Computed properties of Fe3Pt6MnNi2 (C2/m)

This crystal was derived from FePt2Ni (Cmmm) by replacing 33.3% of the Ni by Mn in an ordered pattern.

We optimised the atoms and lattice with plane-wave PBEsol in our DFT code, keeping the symmetry. For comparison we relaxed it with the hybrid HSE06 (our DFT code) and the machine-learned potential MACE-MPA-0.

Computing times, on virtual CPUs of a shared AMD EPYC server
Method | k-points | One run
PBEsol (our DFT code) | 6×6×6 | 1.7 min on 2 CPUs
r2SCAN (our DFT code) | 6×6×6 | 2.1 min on 2 CPUs
MS0 (VASP) | 6×6×6 | not given
HSE06 (our DFT code) | 6×6×6 | 3.4 min on 16 CPUs
HISS (our DFT code) | 6×6×6 | 3.4 min on 16 CPUs
MACE-MPA-0 | n/a | under 1 s on 1 CPU
PBEsol+DMFT (w2dynamics) | 6×6×6 | not given
One run is the wall time to compute the 12-atom cell from scratch, at fixed geometry with those k-points, plus any analysis of its bands, orbitals and charges, which differs between methods. DMFT's k-points and times are for primitive cells, which can have fewer atoms, and one run covers its bands and all the iterations of its loop.

The formation energy's elemental references include antiferromagnetic fcc Mn. HSE06 tends to make a metal's bands too wide and its moments too large, so a GGA is often nearer to measurement. The density of states is a broadened average over interpolated bands, and can be 20% or more from the value at the Fermi level itself. Bulk Fe3Pt6MnNi2 was computed with parallel spins. At its relaxed geometry under PBEsol, the lower of two antiparallel starts ends about 35 meV per magnetic atom lower, so the moment, gap and stability given are not the ground state's.

Property | Method and value
Formation energy (eV/atom) | PBEsol gives −0.188, HSE06 gives −0.534, MACE-MPA-0 gives −0.234
Spin moment per atom (μB) | PBEsol gives 1.33, HSE06 gives 1.58
Volume per atom (Å³) | PBEsol gives 13.37, HSE06 gives 14.14, MACE-MPA-0 gives 13.99
Bulk modulus (GPa) | PBEsol gives 230, MACE-MPA-0 gives 196
Density of states within 0.4 eV of E_F (states/eV per atom) | PBEsol gives 0.98, HSE06 gives 0.32

It has no band gap in PBEsol, and the states at the Fermi level are mainly Fe d, Pt d and Ni d. It has none in HSE06 or HISS either. Dynamical mean-field theory (PBEsol+DMFT in w2dynamics; U = 6.6 eV and J = 0.82 eV on Fe d; U = 6 eV and J = 0.76 eV on Mn d; U = 8.5 eV and J = 0.93 eV on Ni d) describes the paramagnet at 600 K. Such results depend on U and J. The paramagnet is a bad metal, in which d electrons of Fe and Mn scatter too strongly to form quasiparticles, so it has no mass enhancement. It has unscreened d moments of up to 3.8 μB.

At 0 K, PBEsol finds no imaginary vibration at the zone centre. Its PBEsol energy of mixing from FePt2Ni and FePt2Mn in the Cmmm structure is −23 meV/atom.

The crystal is monoclinic, C2/m (No. 12), with a = 7.644 Å, b = 7.320 Å, c = 6.052 Å, β = 108.7°. Its sites are Fe 4i (0.171, 0, 0.158), 2d (0, 1/2, 1/2); Mn 2c (0, 0, 1/2); Ni 4i (0.671, 0, 0.172); Pt 8j (0.418, 0.249, 0.166), 4f (1/4, 1/4, 1/2).